Relaxed structures: NaMg15C24

A second Na atom was put on Mg sites at different distances from the first, in Na-doped Mg2C3. All runs used one cell of 40 atoms, in which the atoms and the lattice relaxed.

NaMg15C24 (Cm), spin-polarized, relaxed in r2SCAN:
{"group": "Cm", "cell": {"a": 10.603, "b": 14.771, "c": 8.346, "beta": 128.97}, "sites": [["C", "2a", 0.1428, 0.5, 0.1047], ["C", "2a", 0.1573, 0, 0.1206], ["C", "2a", 0.3229, 0, 0.8733], ["C", "2a", 0.3364, 0.5, 0.865], ["C", "2a", 0.4833, 0, 0.9892], ["C", "2a", 0.4955, 0.5, 0.9942], ["C", "4b", 0.0002, 0.3764, 0.4996], ["C", "4b", 0.0021, 0.2496, 0.001], ["C", "4b", 0.0047, 0.1333, 0.5033], ["C", "4b", 0.0424, 0.3773, 0.3805], ["C", "4b", 0.0626, 0.1411, 0.4044], ["C", "4b", 0.162, 0.2504, 0.114], ["C", "4b", 0.3423, 0.2508, 0.8882], ["C", "4b", 0.449, 0.3738, 0.6082], ["C", "4b", 0.4588, 0.1245, 0.6195], ["Mg", "2a", 0.0824, 0, 0.7882], ["Mg", "2a", 0.1044, 0.5, 0.8063], ["Mg", "2a", 0.3977, 0, 0.1983], ["Mg", "4b", 0.0956, 0.2495, 0.7931], ["Mg", "4b", 0.1977, 0.3773, 0.288], ["Mg", "4b", 0.2009, 0.1265, 0.2949], ["Mg", "4b", 0.2976, 0.374, 0.7012], ["Mg", "4b", 0.3063, 0.1255, 0.7144], ["Mg", "4b", 0.4054, 0.2469, 0.2048], ["Na", "2a", 0.4217, 0.5, 0.23]]}

NaMg15C24 (Cm), spin-polarized, relaxed in PBEsol:
{"group": "Cm", "cell": {"a": 10.61, "b": 14.713, "c": 8.35, "beta": 128.99}, "sites": [["C", "2a", 0.1433, 0.5, 0.105], ["C", "2a", 0.1577, 0, 0.1206], ["C", "2a", 0.3222, 0, 0.8726], ["C", "2a", 0.3357, 0.5, 0.8645], ["C", "2a", 0.4832, 0, 0.9889], ["C", "2a", 0.4953, 0.5, 0.994], ["C", "4b", 0.0003, 0.3766, 0.4997], ["C", "4b", 0.0022, 0.2496, 0.0012], ["C", "4b", 0.0048, 0.1336, 0.5034], ["C", "4b", 0.0427, 0.3776, 0.3802], ["C", "4b", 0.0629, 0.1413, 0.4041], ["C", "4b", 0.1626, 0.2504, 0.1146], ["C", "4b", 0.3418, 0.2508, 0.888], ["C", "4b", 0.4489, 0.3735, 0.6086], ["C", "4b", 0.4586, 0.1243, 0.6199], ["Mg", "2a", 0.082, 0, 0.7879], ["Mg", "2a", 0.1047, 0.5, 0.8069], ["Mg", "2a", 0.3971, 0, 0.1972], ["Mg", "4b", 0.0957, 0.2495, 0.7936], ["Mg", "4b", 0.1982, 0.3774, 0.2888], ["Mg", "4b", 0.2013, 0.1265, 0.2954], ["Mg", "4b", 0.2973, 0.3738, 0.7006], ["Mg", "4b", 0.306, 0.1256, 0.7139], ["Mg", "4b", 0.4054, 0.2467, 0.2044], ["Na", "2a", 0.4216, 0.5, 0.2297]]}

NaMg7C12 (C2/m), close pair, spin-polarized, relaxed in r2SCAN:
{"group": "C2/m", "cell": {"a": 10.622, "b": 14.919, "c": 8.384, "beta": 128.61}, "sites": [["C", "4e", 0.25, 0.25, 0], ["C", "4i", 0.0702, 0, 0.8591], ["C", "4i", 0.1124, 0.5, 0.866], ["C", "4i", 0.2305, 0, 0.9944], ["C", "8j", 0.0911, 0.2505, 0.889], ["C", "8j", 0.194, 0.1391, 0.604], ["C", "8j", 0.2012, 0.3731, 0.6095], ["C", "8j", 0.2475, 0.1325, 0.5001], ["Mg", "4i", 0.168, 0, 0.2164], ["Mg", "8j", 0.0503, 0.3729, 0.7048], ["Mg", "8j", 0.0515, 0.1284, 0.709], ["Mg", "8j", 0.1529, 0.2471, 0.2034], ["Na", "4i", 0.1573, 0.5, 0.2109]]}

NaMg7C12 (C2/m), close pair, spin-polarized, relaxed in PBEsol (doubtful):
{"group": "C2/m", "cell": {"a": 10.638, "b": 14.74, "c": 8.416, "beta": 128.54}, "sites": [["C", "4f", 0.25, 0.25, 0.5], ["C", "4i", 0.0723, 0, 0.3622], ["C", "4i", 0.1095, 0.5, 0.3668], ["C", "4i", 0.2333, 0, 0.4956], ["C", "8j", 0.0909, 0.2507, 0.389], ["C", "8j", 0.1932, 0.1394, 0.1031], ["C", "8j", 0.2013, 0.3736, 0.1099], ["C", "8j", 0.247, 0.1324, 0.9993], ["Mg", "4i", 0.1642, 0, 0.7099], ["Mg", "8j", 0.049, 0.3737, 0.2025], ["Mg", "8j", 0.0514, 0.1277, 0.2076], ["Mg", "8j", 0.1524, 0.2468, 0.7024], ["Na", "4i", 0.1561, 0.5, 0.7083]]}

NaMg7C12 (P1), middle pair, relaxed in r2SCAN:
40
Lattice="-5.4069 6.6353 0 -5.3014 -6.5495 -0.0003 5.3544 -0.0428 7.2833" pbc="T T T"
Mg -7.533 -1.207 0.009
C -4.141 -0.75 0.024
C -5.244 -0.015 0.012
C -1.066 0.774 0.007
Na -8.631 1.527 0.026
C -3.863 2.681 1.582
C -2.737 3.338 1.694
C -1.553 -2.561 1.849
C -6.907 -2.518 1.793
Mg -4.807 -1.906 1.816
Mg -5.928 1.976 1.768
Mg -4.86 4.687 1.826
C -2.684 -3.254 1.947
Mg -0.574 1.933 1.874
C -3.81 -3.911 2.059
Mg -2.179 -1.249 3.632
C 1.213 -0.793 3.617
C 0.11 -0.058 3.629
C -5.357 0.009 3.649
C -0.988 0.672 3.648
C -6.42 0.817 3.634
Na -3.276 1.485 3.615
Mg -2.098 5.225 3.65
Mg -3.14 -5.274 3.668
C -4.336 -0.815 3.659
Mg -0.533 -4.609 5.462
C -2.659 -3.27 5.462
C -1.606 -2.476 5.462
Mg -4.795 -1.992 5.462
Mg 0.511 -1.832 5.462
Mg -0.579 1.886 5.462
C 1.578 2.491 5.462
C -3.965 2.839 5.462
C -2.785 3.367 5.462
C -1.577 3.954 5.463
Mg 3.309 -1.411 7.276
C -4.336 -0.815 7.265
C -0.988 0.672 7.276
Mg 2.161 1.276 7.256
C -0.056 6.558 7.276

NaMg7C12 (P1), middle pair, relaxed in PBEsol:
40
Lattice="-5.4103 6.6415 0 -5.308 -6.5584 0 5.3592 -0.0416 7.2389" pbc="T T T"
Mg -7.539 -1.204 0.01
C -4.142 -0.754 0.025
C -5.249 -0.017 0.013
C -1.071 0.774 0.008
Na -8.638 1.523 0.027
C -3.87 2.682 1.566
C -2.739 3.342 1.678
C -1.552 -2.563 1.842
C -6.911 -2.521 1.777
Mg -4.812 -1.915 1.803
Mg -5.935 1.984 1.756
Mg -4.863 4.685 1.817
C -2.687 -3.258 1.942
Mg -0.575 1.943 1.863
C -3.819 -3.918 2.054
Mg -3.144 -5.288 3.648
Mg -2.18 -1.246 3.609
C -4.335 -0.817 3.637
C 1.217 -0.795 3.594
C 0.11 -0.058 3.607
C -5.362 0.007 3.627
C -0.993 0.674 3.626
C -6.43 0.816 3.612
Na -3.278 1.481 3.592
Mg -2.097 5.231 3.628
Mg -0.538 -4.608 5.429
C -2.663 -3.274 5.429
C -1.605 -2.478 5.429
Mg -4.801 -2.002 5.429
Mg 0.51 -1.839 5.428
Mg -0.579 1.897 5.429
C 1.576 2.494 5.429
C -3.972 2.839 5.429
C -2.788 3.372 5.429
C -1.576 3.96 5.429
Mg 3.313 -1.41 7.23
C -4.335 -0.817 7.221
C -0.993 0.674 7.232
Mg 2.164 1.27 7.21
C -0.054 6.566 7.232

NaMg7C12 (P-1), far pair, relaxed in r2SCAN:
{"group": "P-1", "cell": {"a": 8.39, "b": 8.551, "c": 9.055, "alpha": 112.0, "beta": 111.6, "gamma": 101.66}, "sites": [["C", "1f", 0.5, 0, 0.5], ["C", "1g", 0, 0.5, 0.5], ["C", "2i", 0.0875, 0.9892, 0.7521], ["C", "2i", 0.1099, 0.7074, 0.0352], ["C", "2i", 0.1338, 0.1456, 0.7514], ["C", "2i", 0.1679, 0.5843, 0.5311], ["C", "2i", 0.1798, 0.3026, 0.75], ["C", "2i", 0.2584, 0.755, 0.0195], ["C", "2i", 0.3413, 0.2099, 0.2479], ["C", "2i", 0.3413, 0.9626, 0.5038], ["C", "2i", 0.3748, 0.3681, 0.251], ["C", "2i", 0.4113, 0.8018, 0.0053], ["C", "2i", 0.4135, 0.5288, 0.2534], ["Mg", "2i", 0.0929, 0.8134, 0.5055], ["Mg", "2i", 0.1546, 0.4447, 0.9984], ["Mg", "2i", 0.1744, 0.983, 0.2543], ["Mg", "2i", 0.3355, 0.5427, 0.7562], ["Mg", "2i", 0.3421, 0.0468, 0.9929], ["Mg", "2i", 0.4016, 0.7054, 0.5027], ["Mg", "2i", 0.4296, 0.2319, 0.7507], ["Na", "2i", 0.0635, 0.2917, 0.2511]]}

NaMg7C12 (P-1), far pair, relaxed in PBEsol:
{"group": "P-1", "cell": {"a": 8.403, "b": 8.558, "c": 9.022, "alpha": 112.09, "beta": 111.71, "gamma": 101.69}, "sites": [["C", "1f", 0.5, 0, 0.5], ["C", "1g", 0, 0.5, 0.5], ["C", "2i", 0.0873, 0.989, 0.7527], ["C", "2i", 0.1099, 0.7075, 0.0361], ["C", "2i", 0.1337, 0.1457, 0.7516], ["C", "2i", 0.1684, 0.5845, 0.5309], ["C", "2i", 0.1797, 0.303, 0.7498], ["C", "2i", 0.2589, 0.7554, 0.0206], ["C", "2i", 0.3411, 0.9625, 0.504], ["C", "2i", 0.3411, 0.2093, 0.2479], ["C", "2i", 0.3751, 0.368, 0.2509], ["C", "2i", 0.4123, 0.8025, 0.0065], ["C", "2i", 0.4142, 0.529, 0.2533], ["Mg", "2i", 0.0937, 0.8129, 0.506], ["Mg", "2i", 0.1543, 0.4452, 0.9983], ["Mg", "2i", 0.1743, 0.9835, 0.2547], ["Mg", "2i", 0.3355, 0.5432, 0.7564], ["Mg", "2i", 0.3427, 0.046, 0.9927], ["Mg", "2i", 0.4008, 0.7056, 0.5023], ["Mg", "2i", 0.429, 0.2326, 0.7507], ["Na", "2i", 0.0638, 0.2912, 0.2509]]}
